Relaxed structures: Fe2AsI

Films of Fe2AsI with (11-20) faces were cut to different thicknesses. Each has the bulk's composition, and bare surfaces. Indices refer to the conventional cell of the ordered crystal (P-6m2). The in-plane lattice was held at the bulk's, and all atoms relaxed.

Fe2AsI (P-6m2), spin-polarized, relaxed in PBEsol (Quantum ESPRESSO):
{"group": "P-6m2", "cell": {"a": 3.758, "c": 5.852}, "sites": [["As", "1e", "2/3", "1/3", 0], ["Fe", "2g", 0, 0, 0.1896], ["I", "1d", "1/3", "2/3", 0.5]]}

The (11-20) surface of Fe2AsI (P-6m2), 3.7 Å film, spin-polarized, relaxed in PBEsol (Quantum ESPRESSO):
8
Lattice="5.8553 0 0 0 6.5086 0 0 0 14.8674" pbc="T T F"
I 2.928 1.627 6.112
As 0 4.881 6.221
Fe 1.179 0 7.434
Fe 4.676 0 7.434
Fe 1.179 3.254 7.434
Fe 4.676 3.254 7.434
As 0 1.627 8.647
I 2.928 4.881 8.755

The (11-20) surface of Fe2AsI (P-6m2), 5.6 Å film, spin-polarized, relaxed in PBEsol (Quantum ESPRESSO):
12
Lattice="5.8553 0 0 0 6.5086 0 0 0 16.7348" pbc="T T F"
I 2.928 2.021 5.484
As 0 5.233 6.313
Fe 1.141 3.239 6.993
Fe 4.714 3.239 6.993
As 0 1.64 8.367
I 2.928 4.436 8.367
Fe 1.06 6.012 8.367
Fe 4.795 6.012 8.367
Fe 1.141 3.239 9.742
Fe 4.714 3.239 9.742
As 0 5.233 10.422
I 2.928 2.021 11.251

The (11-20) surface of Fe2AsI (P-6m2), 7.5 Å film, spin-polarized, relaxed in PBEsol (Quantum ESPRESSO):
16
Lattice="5.8553 0 0 0 6.5086 0 0 0 18.6022" pbc="T T F"
I 2.928 1.25 5.945
As 0 5 6.552
Fe 1.144 2.921 7.051
Fe 4.712 2.921 7.051
Fe 1.144 0.374 7.833
Fe 4.711 0.374 7.833
I 2.928 4.407 8.368
As 0 2.278 8.98
As 0 5.533 9.622
I 2.928 1.152 10.235
Fe 1.144 3.629 10.769
Fe 4.711 3.629 10.769
Fe 1.144 6.176 11.551
Fe 4.712 6.176 11.551
As 0 1.745 12.05
I 2.928 4.504 12.657
